LiY2Ag (P4/mmm)

LiY2Ag was derived from MgY2Ag (P4/mmm) by replacing Mg by Li.

r2SCAN: meta-GGA DFT (our DFT code), gave the structure
HSE06: hybrid DFT (our DFT code), relaxed for itself
PBEsol: plane-wave DFT (our DFT code), relaxed for itself
LDA+SOC: all-electron DFT (Elk), at the r2SCAN geometry

Computing times, on virtual CPUs of a shared AMD EPYC server
Method | k-points | One run
r2SCAN (our DFT code) | 10×10×5 | 31 s on 1 CPU
r2SCAN (GPAW) | 10×10×5 | not given
PBEsol (our DFT code) | 10×10×5 | 20 s on 1 CPU
LDA+SOC (Elk) | 10×10×5 | not given
r2SCAN+SOC (our DFT code) | 10×10×5 | 63 s on 2 CPUs
HSE06 (our DFT code) | 8×8×4 | 59 s on 2 CPUs
One run is the wall time to compute the 4-atom cell from scratch, at fixed geometry with those k-points, plus any analysis of its bands, orbitals and charges, which differs between methods.

The Fermi velocity is from interpolated bands, which at times puts it 10 to 20% too low. HSE06 tends to make a metal's bands too wide and its moments too large, so a GGA is often nearer to measurement. The density of states is a broadened average over interpolated bands, and can be 20% or more from the value at the Fermi level itself.

The crystal is tetragonal (P4/mmm). Its primitive cell in fractional coordinates:
a, b, c = 3.685, 3.685, 7.315 Å; α, β, γ = 90°, 90°, 90°
Li 0.5 0.5 0
Y 0 0 0.2614
Y 0 0 0.7386
Ag 0.5 0.5 0.5

Property | r2SCAN | HSE06 | PBEsol | LDA+SOC
Formation energy (eV/atom) | −0.123 | −0.132 | −0.114 | n/a
Volume per atom (Å³) | 24.83 | 24.89 | 23.85 | n/a
Bulk modulus (GPa) | n/a | 45 | 47 | n/a
Density of states at E_F (states/eV per atom) | 0.71 | 0.58 | 0.89 | 0.92
Shear modulus (GPa) | n/a | 26 | 26 | n/a
Debye temperature from elasticity (K) | n/a | 263 | 258 | n/a
Highest phonon at Γ (cm⁻¹) | 333 | 340 | 332 | n/a
Mean Fermi velocity (10⁵ m/s) | 4.1 | 5.4 | 3.3 | 3.1

It has no band gap in r2SCAN, and the states at the Fermi level are mainly Y d. It has none in HSE06 either.

At 0 K, r2SCAN finds no imaginary vibration at the zone centre.